Computed properties of ScNbMo2 (P2/m)

The starting structure is that of TiMo (Cmmm), with Ti replaced by equal parts of Sc and Nb in one ordered arrangement.

How was it computed?
The DFT code relaxed the cell in PBEsol, with the DFT code's soft PAW datasets, plane waves to 420 eV, Gaussian smearing of 0.1 eV. A copy was also relaxed with the machine-learned potential PET-MAD-S 1.6 and r2SCAN.

Computing times, on virtual CPUs of a shared Intel Xeon (Granite Rapids) server
Method | k-points | One run
PBEsol | 13×8×7 | 1.7 min on 1 CPU
r2SCAN | 13×8×7 | 2.2 min on 1 CPU
PET-MAD-S 1.6 | n/a | under 1 s on 1 CPU
One run is the wall time to compute the 4-atom cell from scratch, at fixed geometry with those k-points, plus any analysis of its bands, orbitals and charges, which differs between methods.

The density of states is a broadened average over interpolated bands, and can be 20% or more from the value at the Fermi level itself. The Fermi velocity is from interpolated bands, which at times puts it 10 to 20% too low.

What does the calculation predict?
Property | PBEsol | PET-MAD-S 1.6 | r2SCAN
Formation energy (eV/atom) | 0.095 | 0.079 | 0.106
Volume per atom (Å³) | 16.81 | 17.35 | 17.31
Bulk modulus (GPa) | n/a | 154 | n/a
Density of states at E_F (states/eV per atom) | 1.00 | n/a | 0.91
Highest phonon at Γ (cm⁻¹) | 286 | 290 | n/a
Mean Fermi velocity (10⁵ m/s) | 4.0 | n/a | 4.2

It has no band gap in PBEsol.

What is known of its stability?
At 0 K, PBEsol finds no imaginary vibration at the zone centre. In PBEsol it is unstable against its elements.

Where are the atoms?
The crystal is monoclinic (P2/m). Its primitive cell in JSON:
{"lattice_angstrom": [[2.7959, 0.0, -0.0245], [0.0, 4.4509, 0.0], [-0.751, 0.0, 5.4113]], "species": ["Sc", "Nb", "Mo", "Mo"], "fractional": [[0.0, 0.5, 0.5], [0.5, 0.5, 0.0], [0.7323, 0.0, 0.7545], [0.2677, 0.0, 0.2455]]}